TiNbAl6 (C2/m)

The starting structure is that of TiAl3 (I4/mmm), with 1/2 of the Ti replaced by Nb in one ordered arrangement.

Structure relaxed by LDA in the program GPAW. Relaxed separately: the machine-learned potential PET-OMat-S.

Computing times, on virtual CPUs of a shared server
Method | k-points | One run
LDA (GPAW) | 11×11×5 | 7.7 min on 8 CPUs
MS2 (VASP) | 11×11×5 | not given
PET-OMat-S | n/a | under 1 s on 1 CPU
One run is the wall time to compute the 8-atom cell from scratch, at fixed geometry with those k-points, plus any analysis of its bands, orbitals and charges, which differs between methods.

The density of states is a broadened average over interpolated bands, and can be 20% or more from the value at the Fermi level itself.

The crystal is monoclinic (C2/m). Its primitive cell in fractional coordinates:
a, b, c = 5.03, 5.03, 7.572 Å; α, β, γ = 112.16°, 112.16°, 44.17°
Al 0.5011 0.5011 0.2534
Al 0.7504 0.7504 0.1255
Al 0.2511 0.2511 0.3755
Al 0.4989 0.4989 0.7466
Al 0.7489 0.7489 0.6245
Al 0.2496 0.2496 0.8745
Ti 0 0 0.5
Nb 0 0 0

Property | Method and value
Formation energy (eV/atom) | LDA gives −0.428, PET-OMat-S gives −0.408
Volume per atom (Å³) | LDA gives 15.24, PET-OMat-S gives 15.95
Bulk modulus (GPa) | PET-OMat-S gives 115
Density of states at E_F (states/eV per atom) | LDA gives 0.33

It has no band gap in LDA, and the states at the Fermi level are mainly Ti d and Nb d.

At 0 K, PET-OMat-S finds no imaginary vibration in a supercell of 64 atoms.